Orthorhombic TiNb6Ge from first principles

TiNb6Ge was modelled from TiNb6Ga (Amm2) by replacing Ga by Ge.

How was it computed?
The geometry is from r2SCAN (VASP, 500 eV cutoff) under symmetry constraints. Values from PBEsol (VASP) and the machine-learned potential MACE-MPA-0 follow a separate relaxation.

Computing times, on virtual CPUs of a shared Intel Xeon server
Method | k-points | One run
r2SCAN (VASP) | 12×6×6 | not given
r2SCAN (GPAW) | 12×6×6 | 4 min on 8 CPUs
PBEsol (VASP) | 12×6×6 | not given
SCAN+rVV10 (VASP) | 12×6×6 | not given
MACE-MPA-0 | n/a | under 1 s on 1 CPU
One run is the wall time to compute the 8-atom cell from scratch, at fixed geometry with those k-points, plus any analysis of its bands, orbitals and charges, which differs between methods.

The density of states is a broadened average over interpolated bands, and can be 20% or more from the value at the Fermi level itself.

Where are the atoms?
{"space_group": "Amm2 (No. 38)", "abc_angstrom": [3.398, 9.059, 9.106], "angles": [90, 90, 90], "sites": [["Ti", "2a", 0, 0, 0.0039], ["Ge", "2b", 0.5, 0, 0.2484], ["Nb", "2a", 0, 0, 0.4981], ["Nb", "2b", 0.5, 0, 0.7545], ["Nb", "4d", 0, 0.2494, 0.2509], ["Nb", "4e", 0.5, 0.2503, 0.0028]]}

What does the calculation predict?
Formation energy (eV/atom): r2SCAN gives −0.124, PBEsol gives −0.124, MACE-MPA-0 gives −0.147
Volume per atom (Å³): r2SCAN gives 17.52, PBEsol gives 17.02, MACE-MPA-0 gives 17.54
Bulk modulus (GPa): MACE-MPA-0 gives 170
Density of states at E_F (states/eV per atom): r2SCAN gives 1.03, PBEsol gives 1.05

It has no band gap in r2SCAN, and the states at the Fermi level are mainly Nb d.

What is known of its stability?
At 0 K, MACE-MPA-0 finds no imaginary vibration in a supercell of 16 atoms.